Crystal record: Al2Ga4SbPAs4 (Cm)

This crystal was derived from AlB2PAs2 (Imm2; itself made from BAs by substitution) by replacing 50% of the P by Sb in an ordered pattern, then replacing B by Ga.

We optimised the atoms and lattice with plane-wave HSE06 in our DFT code, keeping the symmetry. For comparison we relaxed it with r2SCAN (our DFT code) and the machine-learned potential MACE-MPA-0.

Computing times, on virtual CPUs of a shared AMD EPYC server
Method | k-points | One run
HSE06 (our DFT code) | 5×5×4 | 69 s on 6 CPUs
r2SCAN (our DFT code) | 5×5×4 | 2.2 min on 1 CPU
r2SCAN+rVV10 (our DFT code) | 5×5×4 | 68 s on 1 CPU
DD-RSH-CAM+SOC (our DFT code) | 3×3×3 | 6 min on 6 CPUs
MACE-MPA-0 | n/a | under 1 s on 1 CPU
One run is the wall time to compute the 12-atom cell from scratch, at fixed geometry with those k-points, plus any analysis of its bands, orbitals and charges, which differs between methods. One run of DD-RSH-CAM+SOC (our DFT code) leaves out the run for its permittivity.

Spin-orbit coupling is left out of the properties listed below, though the crystal holds Sb. The formation energy's elemental references include orthorhombic P.

The crystal is monoclinic (Cm). Its primitive cell in POSCAR format:
Al2Ga4SbPAs4
1.0
2.0263 6.0727 2.8597
-2.0263 6.0727 -2.8597
-4.0514 0 5.7188
Ga Al Sb P As
4 2 1 1 4
Direct
0.4603 0.2153 0.6241
0.9546 0.6933 0.128
0.7847 0.5397 0.6241
0.3067 0.0454 0.128
0.6046 0.3954 0.1413
0.1392 0.8608 0.6044
0.9991 0.0009 0.9998
0.5001 0.4999 0.5012
0.3355 0.3361 0.9999
0.8313 0.83 0.4997
0.17 0.1687 0.4997
0.6639 0.6645 0.9999

Band gap (eV): HSE06 gives 1.38, r2SCAN gives 1.07
Formation energy (eV/atom): HSE06 gives −0.462, r2SCAN gives −0.457, MACE-MPA-0 gives −0.358
Volume per atom (Å³): HSE06 gives 23.45, r2SCAN gives 23.35, MACE-MPA-0 gives 23.97
Bulk modulus (GPa): MACE-MPA-0 gives 67

In HSE06 the gap is direct. PBEsol+D3(BJ) in the program GPAW disagrees on the band gap, giving 0.59 eV. PBEsol in our DFT code disagrees on the band gap, giving 0.59 eV.

At 0 K, PBEsol in our DFT code finds no imaginary vibration at the zone centre.